Relaxed structures: SnGe4SiN8

Biaxial strain was applied to SnGe4SiN8 in the (010) plane. Positive strain is tensile. Indices refer to the conventional cell of the ordered crystal (C2/m). On the hexagonal axes of the simpler crystal in which Si and Ge aren't told apart, (010) is of the type {11-20}. The atoms and the rest of the lattice relaxed, so that the only stress is the imposed one.

SnGe4SiN8 (C2/m), -1.2% biaxial strain in the (010) plane, relaxed in PBE (GPAW):
{"group": "C2/m", "cell": {"a": 10.115, "b": 5.932, "c": 5.882, "beta": 124.98}, "sites": [["Ge", "4f", 0.25, 0.25, 0.5], ["Ge", "4i", 0.1223, 0, 0.8649], ["N", "4i", 0.237, 0.5, 0.7258], ["N", "4i", 0.2486, 0, 0.7247], ["N", "8j", 0.0084, 0.2661, 0.2777], ["Si", "2d", 0, 0.5, 0.5], ["Sn", "2b", 0, 0.5, 0]]}

SnGe4SiN8 (C2/m), +1.2% biaxial strain in the (010) plane, relaxed in PBE (GPAW):
{"group": "C2/m", "cell": {"a": 10.361, "b": 5.87, "c": 6.024, "beta": 124.98}, "sites": [["Ge", "4f", 0.25, 0.25, 0.5], ["Ge", "4i", 0.1235, 0, 0.8636], ["N", "4i", 0.2358, 0.5, 0.7235], ["N", "4i", 0.2487, 0.5, 0.272], ["N", "8j", 0.009, 0.2662, 0.2792], ["Si", "2d", 0, 0.5, 0.5], ["Sn", "2b", 0, 0.5, 0]]}

SnGe4SiN8 (C2/m), +2.4% biaxial strain in the (010) plane, relaxed in PBE (GPAW):
{"group": "C2/m", "cell": {"a": 10.484, "b": 5.845, "c": 6.096, "beta": 124.98}, "sites": [["Ge", "4f", 0.25, 0.25, 0.5], ["Ge", "4i", 0.1238, 0, 0.8623], ["N", "4i", 0.2349, 0.5, 0.7213], ["N", "4i", 0.2475, 0.5, 0.2708], ["N", "8j", 0.0089, 0.2662, 0.2795], ["Si", "2d", 0, 0.5, 0.5], ["Sn", "2b", 0, 0.5, 0]]}

SnGe4SiN8 (C2/m), +2.4% biaxial strain in the (010) plane, other dimensions held, relaxed in PBE (GPAW):
{"group": "C2/m", "cell": {"a": 10.484, "b": 5.9, "c": 6.096, "beta": 124.98}, "sites": [["Ge", "4f", 0.25, 0.25, 0.5], ["Ge", "4i", 0.1234, 0, 0.8619], ["N", "4i", 0.2349, 0.5, 0.7208], ["N", "4i", 0.2479, 0.5, 0.2716], ["N", "8j", 0.0089, 0.2666, 0.2791], ["Si", "2d", 0, 0.5, 0.5], ["Sn", "2b", 0, 0.5, 0]]}
